Relaxed structures: HfZr3CN3

One point defect at a time was put into HfZr3CN3: N-on-C antisite; Hf-on-Zr antisite (site 1 of 2); Hf vacancy. The perfect cell has 32 atoms. Its lattice was held, and the atoms relaxed.

HfZr3CN3 (Pmmm), relaxed in r2SCAN:
{"group": "Pmmm", "cell": {"a": 3.256, "b": 4.589, "c": 6.536}, "sites": [["C", "1c", 0, 0, 0.5], ["Hf", "1e", 0, 0.5, 0], ["N", "1a", 0, 0, 0], ["N", "2t", 0.5, 0.5, 0.2377], ["Zr", "1g", 0, 0.5, 0.5], ["Zr", "2s", 0.5, 0, 0.2554]]}

HfZr3CN3 (Pmmm), relaxed in PBEsol:
{"group": "Pmmm", "cell": {"a": 3.233, "b": 4.56, "c": 6.48}, "sites": [["C", "1c", 0, 0, 0.5], ["Hf", "1e", 0, 0.5, 0], ["N", "1a", 0, 0, 0], ["N", "2t", 0.5, 0.5, 0.2405], ["Zr", "1g", 0, 0.5, 0.5], ["Zr", "2s", 0.5, 0, 0.2536]]}

A neutral N-on-C antisite in HfZr3CN3 (Pmmm), 32-atom cell, relaxed in r2SCAN:
{"group": "Fmmm", "cell": {"a": 9.178, "b": 13.025, "c": 13.072}, "sites": [["C", "4a", 0, 0, 0], ["C", "8h", 0, 0.2492, 0.5], ["Hf", "8d", 0.25, 0, 0.25], ["Hf", "8f", 0.25, 0.25, 0.25], ["N", "4b", 0, 0, 0.5], ["N", "8c", 0, 0.25, 0.25], ["N", "8i", 0, 0, 0.2512], ["N", "32p", 0.2492, 0.1244, 0.3695], ["Zr", "8e", 0.25, 0.25, 0], ["Zr", "8g", 0.2482, 0, 0], ["Zr", "16m", 0, 0.125, 0.1226], ["Zr", "16m", 0, 0.1263, 0.3771]]}

A neutral N-on-C antisite in HfZr3CN3 (Pmmm), 32-atom cell, relaxed in PBEsol:
{"group": "Fmmm", "cell": {"a": 9.121, "b": 12.932, "c": 12.959}, "sites": [["C", "4a", 0, 0, 0], ["C", "8h", 0, 0.2493, 0.5], ["Hf", "8d", 0.25, 0, 0.25], ["Hf", "8f", 0.25, 0.25, 0.25], ["N", "4b", 0, 0, 0.5], ["N", "8c", 0, 0.25, 0.25], ["N", "8i", 0, 0, 0.2509], ["N", "32p", 0.2494, 0.1246, 0.3708], ["Zr", "8e", 0.25, 0.25, 0], ["Zr", "8g", 0.2488, 0, 0], ["Zr", "16m", 0, 0.125, 0.1234], ["Zr", "16m", 0, 0.1258, 0.3765]]}

A neutral Hf-on-Zr antisite (site 1 of 2) in HfZr3CN3 (Pmmm), 32-atom cell, relaxed in r2SCAN:
{"group": "Fmm2", "cell": {"a": 9.178, "b": 13.025, "c": 13.072}, "sites": [["C", "8c", 0, 0.124, 0.3763], ["C", "8c", 0, 0.125, 0.8751], ["Hf", "4a", 0, 0, 0.4971], ["Hf", "16e", 0.2497, 0.1251, 0.1252], ["N", "8b", 0.25, 0.25, 0.0062], ["N", "8b", 0.25, 0.25, 0.2439], ["N", "8c", 0, 0.1235, 0.6236], ["N", "8c", 0, 0.125, 0.1251], ["N", "8d", 0.2472, 0, 0.5061], ["N", "8d", 0.25, 0, 0.7438], ["Zr", "4a", 0, 0, 0.2527], ["Zr", "4a", 0, 0, 0.7528], ["Zr", "4a", 0, 0, 0.9972], ["Zr", "8c", 0, 0.2498, 0.9973], ["Zr", "8c", 0, 0.2499, 0.2528], ["Zr", "16e", 0.2497, 0.1253, 0.8748]]}

A neutral Hf-on-Zr antisite (site 1 of 2) in HfZr3CN3 (Pmmm), 32-atom cell, relaxed in PBEsol:
{"group": "Fmm2", "cell": {"a": 9.121, "b": 12.932, "c": 12.959}, "sites": [["C", "8c", 0, 0.1242, 0.376], ["C", "8c", 0, 0.125, 0.8751], ["Hf", "4a", 0, 0, 0.4978], ["Hf", "16e", 0.2497, 0.1251, 0.1252], ["N", "8b", 0.25, 0.25, 0.0047], ["N", "8b", 0.25, 0.25, 0.2453], ["N", "8c", 0, 0.1236, 0.6238], ["N", "8c", 0, 0.125, 0.1251], ["N", "8d", 0.2477, 0, 0.5048], ["N", "8d", 0.2499, 0, 0.7452], ["Zr", "4a", 0, 0, 0.2518], ["Zr", "4a", 0, 0, 0.752], ["Zr", "4a", 0, 0, 0.9982], ["Zr", "8c", 0, 0.2499, 0.9982], ["Zr", "8c", 0, 0.2499, 0.2519], ["Zr", "16e", 0.2498, 0.1252, 0.8748]]}

A neutral Hf vacancy in HfZr3CN3 (Pmmm), 32-atom cell, relaxed in r2SCAN:
{"group": "Fmmm", "cell": {"a": 9.178, "b": 13.025, "c": 13.072}, "sites": [["C", "8d", 0.25, 0, 0.25], ["C", "8f", 0.25, 0.25, 0.25], ["Hf", "4b", 0, 0, 0.5], ["Hf", "8h", 0, 0.2447, 0], ["N", "8e", 0.25, 0.25, 0], ["N", "8g", 0.2342, 0, 0.5], ["N", "16m", 0, 0.1253, 0.3798], ["N", "16m", 0, 0.1316, 0.1257], ["Zr", "8c", 0, 0.25, 0.25], ["Zr", "8i", 0, 0, 0.2465], ["Zr", "32p", 0.2457, 0.1229, 0.1252]]}

A neutral Hf vacancy in HfZr3CN3 (Pmmm), 32-atom cell, relaxed in PBEsol:
{"group": "Fmmm", "cell": {"a": 9.121, "b": 12.932, "c": 12.959}, "sites": [["C", "8d", 0.25, 0, 0.25], ["C", "8f", 0.25, 0.25, 0.25], ["Hf", "4b", 0, 0, 0.5], ["Hf", "8h", 0, 0.2453, 0], ["N", "8e", 0.25, 0.25, 0], ["N", "8g", 0.236, 0, 0.5], ["N", "16m", 0, 0.1252, 0.379], ["N", "16m", 0, 0.1303, 0.1257], ["Zr", "8c", 0, 0.25, 0.25], ["Zr", "8i", 0, 0, 0.2469], ["Zr", "32p", 0.2458, 0.1232, 0.1247]]}
